Relaxed structures: Nb6CoRh

In Nb6CoRh, a fraction x of the Nb atoms was replaced by V. Every composition used one cell of 8 atoms with 6 of these sites, and the atoms and the lattice relaxed.

Nb6CoRh (Pm-3), relaxed in r2SCAN (our DFT code):
{"group": "Pm-3", "cell": {"a": 5.104}, "sites": [["Co", "1a", 0, 0, 0], ["Nb", "6f", 0, 0.5, 0.2482], ["Rh", "1b", 0.5, 0.5, 0.5]]}

Nb6CoRh (Pm-3), relaxed in PBEsol (our DFT code):
{"group": "Pm-3", "cell": {"a": 5.065}, "sites": [["Co", "1a", 0, 0, 0], ["Nb", "6f", 0, 0.5, 0.248], ["Rh", "1b", 0.5, 0.5, 0.5]]}

Nb6CoRh (Pm-3), relaxed in MS0 (VASP):
{"group": "Pm-3", "cell": {"a": 5.085}, "sites": [["Co", "1a", 0, 0, 0], ["Nb", "6f", 0, 0.5, 0.2485], ["Rh", "1b", 0.5, 0.5, 0.5]]}

Nb6CoRh (Pm-3), relaxed in HSE06 (our DFT code):
{"group": "Pm-3", "cell": {"a": 5.081}, "sites": [["Co", "1a", 0, 0, 0], ["Nb", "6f", 0, 0.5, 0.2487], ["Rh", "1b", 0.5, 0.5, 0.5]]}

Nb6CoRh (Pm-3), relaxed in HISS (our DFT code):
{"group": "Pm-3", "cell": {"a": 5.072}, "sites": [["Co", "1a", 0, 0, 0], ["Nb", "6f", 0, 0.5, 0.2488], ["Rh", "1b", 0.5, 0.5, 0.5]]}

Nb5VCoRh (Pmm2), relaxed in PBEsol (our DFT code):
{"group": "Pmm2", "cell": {"a": 5.016, "b": 5.03, "c": 4.971}, "sites": [["Co", "1a", 0, 0, 0.999], ["Nb", "1b", 0, 0.5, 0.2456], ["Nb", "2e", 0.2462, 0, 0.5041], ["Nb", "2h", 0.5, 0.2493, 0.9974], ["Rh", "1d", 0.5, 0.5, 0.5018], ["V", "1b", 0, 0.5, 0.7506]]}

Nb3V3CoRh (R3), relaxed in PBEsol (our DFT code):
{"group": "R3", "cell": {"a": 6.882, "c": 8.468}, "sites": [["Co", "3a", 0, 0, 0.9969], ["Nb", "9b", 0.0823, 0.4105, 0.916], ["Rh", "3a", 0, 0, 0.5033], ["V", "9b", 0.0885, 0.6673, 0.4173]]}

Nb3V3CoRh (R3), relaxed in MS0 (VASP):
{"group": "R3", "cell": {"a": 6.916, "c": 8.507}, "sites": [["Co", "3a", 0, 0, 0.9957], ["Nb", "9b", 0.0823, 0.4107, 0.9162], ["Rh", "3a", 0, 0, 0.5044], ["V", "9b", 0.088, 0.6681, 0.4171]]}

Nb3V3CoRh (R3), relaxed in HSE06 (our DFT code):
{"group": "R3", "cell": {"a": 6.891, "c": 8.489}, "sites": [["Co", "3a", 0, 0, 0.9967], ["Nb", "9b", 0.0821, 0.4098, 0.9162], ["Rh", "3a", 0, 0, 0.5036], ["V", "9b", 0.0893, 0.6684, 0.417]]}

Nb3V3CoRh (R3), relaxed in HISS (our DFT code):
{"group": "R3", "cell": {"a": 6.872, "c": 8.542}, "sites": [["Co", "3a", 0, 0, 0.0017], ["Nb", "9b", 0.0804, 0.4066, 0.9159], ["Rh", "3a", 0, 0, 0.5009], ["V", "9b", 0.0898, 0.6688, 0.4166]]}

NbV5CoRh (Pmm2), relaxed in PBEsol (our DFT code):
{"group": "Pmm2", "cell": {"a": 4.71, "b": 4.734, "c": 4.762}, "sites": [["Co", "1a", 0, 0, 0.0058], ["Nb", "1c", 0.5, 0, 0.7569], ["Rh", "1d", 0.5, 0.5, 0.4952], ["V", "1c", 0.5, 0, 0.2507], ["V", "2f", 0.2431, 0.5, 0.0028], ["V", "2g", 0, 0.248, 0.4929]]}

V6CoRh (Pm-3), relaxed in r2SCAN (our DFT code):
{"group": "Pm-3", "cell": {"a": 4.686}, "sites": [["Co", "1a", 0, 0, 0], ["Rh", "1b", 0.5, 0.5, 0.5], ["V", "6f", 0, 0.5, 0.2458]]}

V6CoRh (Pm-3), relaxed in PBEsol (our DFT code):
{"group": "Pm-3", "cell": {"a": 4.658}, "sites": [["Co", "1a", 0, 0, 0], ["Rh", "1b", 0.5, 0.5, 0.5], ["V", "6f", 0, 0.5, 0.2456]]}

V6CoRh (Pm-3), relaxed in MS0 (VASP):
{"group": "Pm-3", "cell": {"a": 4.683}, "sites": [["Co", "1a", 0, 0, 0], ["Rh", "1b", 0.5, 0.5, 0.5], ["V", "6f", 0, 0.5, 0.2469]]}

V6CoRh (Pm-3), relaxed in HSE06 (our DFT code):
{"group": "Pm-3", "cell": {"a": 4.658}, "sites": [["Co", "1a", 0, 0, 0], ["Rh", "1b", 0.5, 0.5, 0.5], ["V", "6f", 0, 0.5, 0.2457]]}
